Crystal record: MgHgZn3S5 (R3m)

This crystal was modelled from CdHgZn3S5 (R3m; itself made from ZnS by substitution) by replacing Cd by Mg.

Method
VASP relaxed the cell in PBEsol, with PBE PAW potentials (Mg, S, Zn, Hg), a 450 eV cutoff, Gaussian smearing of 0.02 eV. A copy was also relaxed with the machine-learned potential SevenNet-l3i5+D3(BJ).

Computing times, on virtual CPUs of a shared server
Method | k-points | One run
PBEsol (VASP) | 7×7×7 | 4.5 min on 1 CPU
SevenNet-l3i5+D3(BJ) | n/a | under 1 s on 1 CPU
One run is the wall time to compute the 10-atom cell from scratch, at fixed geometry with those k-points, plus any analysis of its bands, orbitals and charges, which differs between methods.

Spin-orbit coupling is left out of the properties listed below, though the crystal holds Hg. The formation energy's elemental references include the S8 molecule.

Structure
The crystal is trigonal (R3m). Its primitive cell in extended XYZ format, in Å:
10
Lattice="-3.8917 0 0 1.9458 -3.3703 0 1.9458 1.1234 16.0536" pbc="T T T"
S 0 0 15.194
S 0 -2.247 12.128
S 1.946 -1.123 8.819
S 0 -2.247 5.776
S 0 0 2.163
Zn 0 0 12.87
Zn -1.946 -1.123 6.498
Zn 0 -2.247 15.909
Mg 0 -2.247 9.682
Hg 0 -2.247 3.268

Mg has 4 S at 2.41 to 2.45 Å; Zn has 4 S at 2.31 to 2.37 Å; Hg has 4 S at 2.50 to 2.51 Å.

Stability
At 0 K, SevenNet-l3i5+D3(BJ) finds no imaginary vibration in a supercell of 40 atoms.

Properties
Property | PBEsol | SevenNet-l3i5+D3(BJ)
Band gap (eV) | 0.94 | n/a
Formation energy (eV/atom) | −0.779 | −0.843
Volume per atom (Å³) | 21.06 | 21.26
Bulk modulus (GPa) | n/a | 68
Harmonic-mean electron mass (m_e) | 0.150 | n/a
Harmonic-mean hole mass (m_e) | 0.46 | n/a

In PBEsol the gap is direct; the valence edge is mainly S p; the conduction edge is mainly S s and Zn s.